Monoclinic TiMo2IrO8 from first principles

TiMo2IrO8 was modelled from TiRu2IrO8 (P2/m; itself made from IrO2 by substitution) by replacing Ru by Mo.

Structure relaxed by PBE in the program VASP. Also run on that structure: TPSS (VASP) and RPBE (Quantum ESPRESSO). Relaxed separately: the machine-learned potential MACE-MPA-0.

Computing times, on virtual CPUs of a shared server
Method | k-points | One run
PBE (VASP) | 6×9×3 | not given
RPBE (Quantum ESPRESSO) | 6×9×3 | 8.8 min on 6 CPUs
TPSS (VASP) | 6×9×3 | not given
MACE-MPA-0 | n/a | under 1 s on 1 CPU
One run is the wall time to compute the 12-atom cell from scratch, at fixed geometry with those k-points, plus any analysis of its bands, orbitals and charges, which differs between methods.

The density of states is a broadened average over interpolated bands, and can be 20% or more from the value at the Fermi level itself. PBE often misses the gap of magnetic compounds like this one. The spins were started parallel, and another order may lie lower.

data_TiMo2IrO8
_symmetry_space_group_name_H-M 'P2/m'
_symmetry_Int_Tables_number 10
_cell_length_a 4.633
_cell_length_b 3.126
_cell_length_c 9.281
_cell_angle_alpha 90
_cell_angle_beta 90.5
_cell_angle_gamma 90
loop_
_atom_site_label
_atom_site_fract_x
_atom_site_fract_y
_atom_site_fract_z
O1 0.3031 0 0.3491
O2 0.1947 0.5 0.5967
O3 0.6928 0 0.1536
O4 0.1965 0.5 0.1001
Ti1 0 0 0.5
Mo1 0.4975 0.5 0.248
Ir1 0 0 0

Property | Method and value
Formation energy (eV/atom) | PBE gives −1.862
Spin moment per atom (μB) | PBE gives 0.24, TPSS gives 0.25, RPBE gives 0.00
Volume per atom (Å³) | PBE gives 11.20, MACE-MPA-0 gives 11.59
Bulk modulus (GPa) | MACE-MPA-0 gives 203
Density of states within 0.4 eV of E_F (states/eV per atom) | PBE gives 0.42, TPSS gives 0.34, RPBE gives 0.61

It has no band gap in PBE, and the states at the Fermi level are mainly Mo d. In Quantum ESPRESSO, PBE converged to another spin state.

At 0 K, MACE-MPA-0 finds it unstable, with imaginary vibration at the zone centre (down to 205i cm⁻¹).